Relaxed structures: ScAgSe2

Films of ScAgSe2 with (10-10) faces were cut to different thicknesses. Each has the bulk's composition, and bare surfaces. The in-plane lattice was held at the bulk's, and all atoms relaxed.

The (10-10) surface of ScAgSe2 (P-3m1), 6.7 Å film, relaxed in HSE06 (VASP):
8
Lattice="3.8953 0 0 0 6.6732 0 0 0 18.5656" pbc="T T F"
Se 0 5.034 6.551
Ag 1.948 0.048 7.631
Sc 1.948 3.722 7.727
Se 0 1.886 8.43
Se 1.948 4.787 10.135
Sc 0 2.951 10.838
Ag 0 6.625 10.935
Se 1.948 1.64 12.015

The (10-10) surface of ScAgSe2 (P-3m1), 6.7 Å film, relaxed in PBEsol (VASP):
8
Lattice="3.8563 0 0 0 6.4627 0 0 0 18.5656" pbc="T T F"
Se 0 4.889 6.561
Ag 1.928 0.006 7.71
Sc 1.928 3.555 7.731
Se 0 1.752 8.48
Se 1.928 4.711 10.085
Sc 0 2.908 10.835
Ag 0 6.457 10.856
Se 1.928 1.574 12.005

The (10-10) surface of ScAgSe2 (P-3m1), 6.7 Å film, relaxed in r2SCAN (VASP):
8
Lattice="3.8995 0 0 0 6.6254 0 0 0 18.5656" pbc="T T F"
Se 0 5.013 6.552
Ag 1.95 0.03 7.698
Sc 1.95 3.687 7.718
Se 0 1.851 8.442
Se 1.95 4.774 10.123
Sc 0 2.938 10.847
Ag 0 6.596 10.868
Se 1.95 1.612 12.014

The (10-10) surface of ScAgSe2 (P-3m1), 10.0 Å film, relaxed in HSE06 (VASP):
12
Lattice="3.8953 0 0 0 6.6732 0 0 0 21.9049" pbc="T T F"
Se 0 5.1 6.507
Ag 1.948 0.15 7.607
Sc 1.948 3.764 7.665
Se 0 2 8.535
Se 1.948 4.956 9.992
Ag 0 0 10.952
Sc 0 3.337 10.952
Se 1.948 1.717 11.913
Se 0 4.674 13.37
Sc 1.948 2.909 14.24
Ag 1.948 6.523 14.297
Se 0 1.573 15.398

The (10-10) surface of ScAgSe2 (P-3m1), 10.0 Å film, relaxed in PBEsol (VASP):
12
Lattice="3.8563 0 0 0 6.4627 0 0 0 21.9049" pbc="T T F"
Se 0 4.945 6.544
Ag 1.928 0.103 7.681
Sc 1.928 3.585 7.696
Se 0 1.836 8.586
Se 1.928 4.835 9.974
Ag 0 0 10.952
Sc 0 3.231 10.952
Se 1.928 1.628 11.931
Se 0 4.627 13.318
Sc 1.928 2.878 14.209
Ag 1.928 6.36 14.224
Se 0 1.518 15.361

The (10-10) surface of ScAgSe2 (P-3m1), 10.0 Å film, relaxed in r2SCAN (VASP):
12
Lattice="3.8995 0 0 0 6.6254 0 0 0 21.9049" pbc="T T F"
Se 0 5.088 6.508
Ag 1.95 0.149 7.649
Sc 1.95 3.736 7.657
Se 0 1.964 8.537
Se 1.95 4.936 9.985
Ag 0 0 10.952
Sc 0 3.313 10.952
Se 1.95 1.689 11.92
Se 0 4.662 13.367
Sc 1.95 2.89 14.248
Ag 1.95 6.476 14.255
Se 0 1.538 15.397

The (10-10) surface of ScAgSe2 (P-3m1), 13.4 Å film, relaxed in HSE06 (VASP):
16
Lattice="3.8953 0 0 0 6.6732 0 0 0 25.2442" pbc="T T F"
Se 0 5.153 6.476
Ag 1.948 0.213 7.556
Sc 1.948 3.841 7.659
Se 0 2.066 8.508
Se 1.948 5.046 9.969
Ag 0 0.227 10.721
Sc 0 3.418 10.953
Se 1.948 1.845 11.989
Se 0 4.828 13.255
Sc 1.948 3.255 14.291
Ag 1.948 6.446 14.524
Se 0 1.628 15.275
Se 1.948 4.607 16.737
Sc 0 2.832 17.585
Ag 0 6.46 17.688
Se 1.948 1.52 18.768

The (10-10) surface of ScAgSe2 (P-3m1), 13.4 Å film, relaxed in PBEsol (VASP):
16
Lattice="3.8563 0 0 0 6.4627 0 0 0 25.2442" pbc="T T F"
Se 0 4.937 6.54
Ag 1.928 0.105 7.665
Sc 1.928 3.596 7.711
Se 0 1.84 8.59
Se 1.928 4.859 9.972
Ag 0 0.132 10.853
Sc 0 3.253 10.967
Se 1.928 1.7 12.046
Se 0 4.763 13.199
Sc 1.928 3.209 14.277
Ag 1.928 6.33 14.391
Se 0 1.604 15.273
Se 1.928 4.623 16.654
Sc 0 2.867 17.533
Ag 0 6.358 17.58
Se 1.928 1.526 18.705

The (10-10) surface of ScAgSe2 (P-3m1), 13.4 Å film, relaxed in r2SCAN (VASP):
16
Lattice="3.8995 0 0 0 6.6254 0 0 0 25.2442" pbc="T T F"
Se 0 5.12 6.479
Ag 1.95 0.191 7.609
Sc 1.95 3.789 7.648
Se 0 2.009 8.516
Se 1.95 5.003 9.959
Ag 0 0.193 10.77
Sc 0 3.372 10.946
Se 1.95 1.802 12.005
Se 0 4.823 13.239
Sc 1.95 3.253 14.298
Ag 1.95 6.432 14.474
Se 0 1.622 15.285
Se 1.95 4.617 16.728
Sc 0 2.836 17.596
Ag 0 6.435 17.635
Se 1.95 1.505 18.765

The (10-10) surface of ScAgSe2 (P-3m1), 16.7 Å film, relaxed in HSE06 (VASP):
20
Lattice="3.8953 0 0 0 6.6732 0 0 0 28.5835" pbc="T T F"
Se 0 5.186 6.453
Ag 1.948 0.248 7.522
Sc 1.948 3.873 7.636
Se 0 2.102 8.485
Se 1.948 5.075 9.945
Ag 0 0.276 10.652
Sc 0 3.466 10.951
Se 1.948 1.883 11.986
Se 0 4.903 13.214
Ag 1.948 0 14.292
Sc 1.948 3.337 14.292
Se 0 1.77 15.369
Se 1.948 4.79 16.598
Sc 0 3.207 17.632
Ag 0 6.397 17.932
Se 1.948 1.599 18.639
Se 0 4.571 20.098
Sc 1.948 2.801 20.947
Ag 1.948 6.425 21.062
Se 0 1.487 22.131

The (10-10) surface of ScAgSe2 (P-3m1), 16.7 Å film, relaxed in PBEsol (VASP):
20
Lattice="3.8563 0 0 0 6.4627 0 0 0 28.5835" pbc="T T F"
Se 0 4.948 6.542
Ag 1.928 0.117 7.663
Sc 1.928 3.606 7.711
Se 0 1.853 8.589
Se 1.928 4.863 9.973
Ag 0 0.151 10.816
Sc 0 3.272 10.984
Se 1.928 1.707 12.052
Se 0 4.784 13.192
Ag 1.928 0 14.292
Sc 1.928 3.231 14.292
Se 0 1.679 15.392
Se 1.928 4.756 16.531
Sc 0 3.191 17.599
Ag 0 6.312 17.768
Se 1.928 1.6 18.61
Se 0 4.61 19.994
Sc 1.928 2.857 20.872
Ag 1.928 6.346 20.92
Se 0 1.515 22.042

The (10-10) surface of ScAgSe2 (P-3m1), 16.7 Å film, relaxed in r2SCAN (VASP):
20
Lattice="3.8995 0 0 0 6.6254 0 0 0 28.5835" pbc="T T F"
Se 0 5.084 6.464
Ag 1.95 0.16 7.586
Sc 1.95 3.754 7.636
Se 0 1.98 8.511
Se 1.95 4.981 9.937
Ag 0 0.19 10.727
Sc 0 3.376 10.951
Se 1.95 1.802 12.014
Se 0 4.871 13.193
Ag 1.95 0 14.292
Sc 1.95 3.313 14.292
Se 0 1.755 15.391
Se 1.95 4.823 16.57
Sc 0 3.25 17.632
Ag 0 6.435 17.856
Se 1.95 1.645 18.646
Se 0 4.646 20.073
Sc 1.95 2.871 20.947
Ag 1.95 6.465 20.998
Se 0 1.541 22.12
